Monoclinic Ca2HfBiO6 from first principles

Ca2HfBiO6 was derived from Ba2HfBiO6 (P-1) by replacing Ba by Ca.

Method
We optimised the atoms and lattice with plane-wave r2SCAN in VASP, keeping the symmetry. We then ran RPA@r2SCAN (VASP) on the result. For comparison we relaxed it with the machine-learned potential SevenNet-0.

Computing times, on virtual CPUs of a shared AMD EPYC server
Method | k-points | One run
r2SCAN (VASP) | 7×7×8 | 4.4 min on 16 CPUs
RPA@r2SCAN (VASP) | n/a | 4.9 h on 16 CPUs
SevenNet-0 | n/a | under 1 s on 1 CPU
One run is the wall time to compute the 10-atom cell from scratch, at fixed geometry with those k-points, plus any analysis of its bands, orbitals and charges, which differs between methods. The RPA's time for a cell covers about twenty starts of its program, on the primitive cell and several k-meshes, which count as one run.

A machine-learned potential finds that this structure, once disturbed, distorts and gains at least 18 meV per atom. The RPA's numerical error is about 5 meV per atom in a crystal with a clear gap and 15 in one without, or at times three times that, so it doesn't resolve smaller differences. The density of states is a broadened average over interpolated bands, and can be 20% or more from the value at the Fermi level itself.

Structure
{"space_group": "C2/m (No. 12)", "abc_angstrom": [9.949, 5.853, 5.762], "angles": [90, 124.53, 90], "sites": [["O", "8j", 0.0723, 0.257, 0.3334], ["O", "4i", 0.2625, 0, 0.1353], ["Ca", "4i", 0.2484, 0, 0.7178], ["Hf", "2d", 0, 0.5, 0.5], ["Bi", "2a", 0, 0, 0]]}

Stability
At 0 K, SevenNet-0 finds it unstable, with imaginary vibration at the zone centre (down to 61i cm⁻¹).

Properties
Property | Method and value
Formation energy (eV/atom) | r2SCAN gives −2.794, RPA@r2SCAN gives −2.702, SevenNet-0 gives −2.593
Volume per atom (Å³) | r2SCAN gives 13.82, SevenNet-0 gives 14.21
Bulk modulus (GPa) | SevenNet-0 gives 130
Density of states at E_F (states/eV per atom) | r2SCAN gives 0.29

It has no band gap in r2SCAN, and the states at the Fermi level are mainly O p and Bi s.